Relaxed structures: BaCaTi2O6

In BaCaTi2O6, every Ti atom was replaced by Zr, Sn or Hf. Each began in the structure of BaCaTi2O6, and the atoms and the lattice relaxed within its symmetry.

BaCaZr2O6 (Pm), unstable to distortion according to a learned potential, relaxed in LDA (VASP):
{"group": "Pm", "cell": {"a": 4.186, "b": 5.806, "c": 5.806, "beta": 90.06}, "sites": [["Ba", "1a", 0.9948, 0, 0.9942], ["Ca", "1b", 0.8513, 0.5, 0.4958], ["O", "1a", 0.0158, 0, 0.4942], ["O", "1b", 0.0158, 0.5, 0.9923], ["O", "2c", 0.5482, 0.254, 0.7402], ["O", "2c", 0.5487, 0.2543, 0.2484], ["Zr", "1a", 0.4931, 0, 0.4942], ["Zr", "1b", 0.4931, 0.5, 0.9944]]}

BaCaSn2O6 (Pm), unstable to distortion according to a learned potential, relaxed in LDA (VASP):
{"group": "Pm", "cell": {"a": 4.063, "b": 5.731, "c": 5.74, "beta": 90.72}, "sites": [["Ba", "1a", 0.0101, 0, 0.9934], ["Ca", "1b", 0.8953, 0.5, 0.5245], ["O", "1a", 0.0088, 0, 0.4967], ["O", "1b", 0.0081, 0.5, 0.9613], ["O", "2c", 0.5267, 0.2553, 0.7383], ["O", "2c", 0.5385, 0.2566, 0.25], ["Sn", "1a", 0.5029, 0, 0.4933], ["Sn", "1b", 0.5023, 0.5, 0.9967]]}

BaCaHf2O6 (Pm), unstable to distortion according to a learned potential, relaxed in LDA (VASP) (doubtful):
{"group": "Pm", "cell": {"a": 4.123, "b": 5.766, "c": 5.766, "beta": 90.1}, "sites": [["Ba", "1a", 0.9971, 0, 0.9943], ["Ca", "1b", 0.1359, 0.5, 0.4911], ["Hf", "1a", 0.5016, 0, 0.4943], ["Hf", "1b", 0.5016, 0.5, 0.9939], ["O", "1a", 0.9857, 0, 0.4942], ["O", "1b", 0.9857, 0.5, 0.9977], ["O", "2c", 0.4583, 0.2543, 0.7401], ["O", "2c", 0.4591, 0.2539, 0.2483]]}

BaCaHf2O6 (Pm), held on the lattice of BaCaTi2O6, relaxed in LDA (VASP):
{"group": "Pm", "cell": {"a": 3.858, "b": 5.511, "c": 5.552, "beta": 90.05}, "sites": [["Ba", "1a", 0.0062, 0, 0.9949], ["Ca", "1b", 0.931, 0.5, 0.5222], ["Hf", "1a", 0.4939, 0, 0.4975], ["Hf", "1b", 0.494, 0.5, 0.0009], ["O", "1a", 0.0021, 0, 0.4824], ["O", "1b", 0.0025, 0.5, 0.9429], ["O", "2c", 0.5251, 0.2512, 0.7441], ["O", "2c", 0.5389, 0.2615, 0.2566]]}
